Relaxed structures: MoOCl3

In MoOCl3, one O atom in 6 was replaced by N or P. All runs used one cell of 30 atoms, in which the atoms and the lattice relaxed.

N substituting for O in MoOCl3 (C2), 1 in 6, spin-polarized, relaxed in r2SCAN+rVV10:
30
Lattice="6.0747 -5.9049 0.0936 -6.0745 -5.9042 -0.0847 5.2102 0.0073 -9.2371" pbc="T T T"
Cl 3.627 -7.484 -8.82
Cl 3.672 -3.585 -8.841
Cl 9.704 -5.538 -8.733
O 5.638 -9.538 -7.631
O 5.653 -1.615 -7.559
Mo -0.386 -5.835 -7.522
N 5.654 -5.627 -7.516
Mo 5.685 -7.833 -7.432
Mo 5.685 -3.969 -7.397
Cl 1.645 -9.535 -6.59
Cl 1.623 -5.483 -6.51
Cl 7.696 -7.538 -6.41
Cl -1.604 -5.475 -5.639
Cl 4.366 -3.629 -5.617
Cl 4.461 -7.55 -5.545
Cl 0.738 -7.576 -3.671
Cl 0.763 -3.58 -3.667
Cl 6.825 -5.54 -3.562
Cl -2.471 -7.568 -2.796
Cl 3.595 -9.479 -2.713
Cl 3.611 -5.547 -2.697
Mo -0.467 -7.885 -1.766
Mo -0.475 -3.948 -1.81
Mo 5.612 -5.913 -1.675
O -0.45 -5.644 -1.692
O -0.433 -1.704 -1.66
O -0.426 -9.577 -1.618
Cl -4.491 -5.543 -0.509
Cl 1.574 -7.481 -0.418
Cl 1.53 -3.6 -0.406

N substituting for O in MoOCl3 (C2), 1 in 6, spin-polarized, relaxed in rVV10:
30
Lattice="6.0408 -5.9477 0.1236 -6.0354 -5.9416 -0.1141 5.1339 0.0056 -9.2429" pbc="T T T"
Cl 3.537 -7.539 -8.823
Cl 3.582 -3.617 -8.845
Cl 9.577 -5.579 -8.708
O 5.575 -9.608 -7.604
Mo -0.417 -5.864 -7.528
N 5.586 -5.675 -7.486
O 5.583 -1.631 -7.541
Mo 5.621 -7.874 -7.403
Mo 5.617 -3.99 -7.371
Cl 1.638 -9.586 -6.579
Cl 1.616 -5.527 -6.501
Cl 7.658 -7.596 -6.373
Cl -1.65 -5.52 -5.62
Cl 4.288 -3.641 -5.565
Cl 4.38 -7.617 -5.491
Cl 0.753 -7.628 -3.722
Cl 0.771 -3.608 -3.722
Cl 6.808 -5.583 -3.583
Cl -2.497 -7.628 -2.838
Cl 3.523 -9.544 -2.719
Cl 3.55 -5.585 -2.71
Mo -0.469 -7.929 -1.794
Mo -0.486 -3.963 -1.845
O -0.424 -9.648 -1.651
Mo 5.574 -5.946 -1.675
O -0.461 -5.685 -1.729
O -0.441 -1.722 -1.695
Cl -4.434 -5.579 -0.543
Cl 1.594 -7.529 -0.422
Cl 1.541 -3.633 -0.413

P substituting for O in MoOCl3 (C2), 1 in 6, spin-polarized, relaxed in r2SCAN+rVV10:
30
Lattice="6.0071 -6.2825 0.0918 -6.0116 -6.2954 -0.0968 5.1449 0.0027 -9.0942" pbc="T T T"
Cl 3.576 -8.124 -8.652
Cl 9.573 -5.91 -8.677
Cl 3.608 -3.648 -8.716
O 5.557 -10.323 -7.57
Mo -0.383 -6.243 -7.472
O 5.603 -1.627 -7.526
Mo 5.607 -8.632 -7.3
P 5.57 -5.993 -7.195
Mo 5.616 -3.914 -7.199
Cl 1.634 -5.883 -6.463
Cl 1.656 -9.836 -6.44
Cl 7.603 -8.238 -6.288
Cl -1.621 -5.899 -5.601
Cl 4.434 -8.335 -5.382
Cl 4.296 -3.452 -5.439
Cl 0.742 -7.967 -3.599
Cl 6.741 -5.876 -3.628
Cl 0.765 -3.959 -3.586
Cl 3.545 -5.914 -2.75
Cl 3.56 -10.186 -2.65
Cl -2.468 -7.969 -2.73
Mo -0.478 -8.473 -1.754
O -0.428 -1.746 -1.762
O -0.462 -10.152 -1.718
Mo 5.54 -6.356 -1.748
Mo -0.458 -4.319 -1.71
O -0.438 -5.993 -1.525
Cl -4.454 -5.889 -0.606
Cl 1.548 -8.094 -0.388
Cl 1.518 -3.717 -0.413

P substituting for O in MoOCl3 (C2), 1 in 6, spin-polarized, relaxed in rVV10:
30
Lattice="5.9659 -6.3337 0.1219 -5.967 -6.3435 -0.1272 5.0624 0.0011 -9.0901" pbc="T T T"
Cl 3.502 -3.685 -8.715
Cl 3.483 -8.195 -8.648
Cl 9.433 -5.952 -8.64
O 5.502 -10.41 -7.529
Mo -0.413 -6.285 -7.466
O 5.523 -1.646 -7.49
Mo 5.541 -8.69 -7.271
P 5.475 -6.049 -7.16
Mo 5.529 -3.943 -7.165
Cl 1.642 -9.931 -6.427
Cl 1.63 -5.942 -6.443
Cl 7.562 -8.273 -6.259
Cl -1.671 -5.945 -5.576
Cl 4.196 -3.484 -5.381
Cl 4.36 -8.413 -5.322
Cl 0.752 -8.025 -3.651
Cl 6.715 -5.936 -3.643
Cl 0.776 -3.98 -3.639
Cl -2.496 -8.036 -2.761
Cl 3.479 -5.966 -2.76
Cl 3.486 -10.254 -2.663
O -0.456 -10.24 -1.751
Mo -0.478 -8.537 -1.783
O -0.435 -1.77 -1.782
Mo 5.495 -6.406 -1.742
Mo -0.467 -4.341 -1.745
O -0.451 -6.04 -1.565
Cl -4.391 -5.937 -0.638
Cl 1.568 -8.144 -0.4
Cl 1.53 -3.758 -0.419
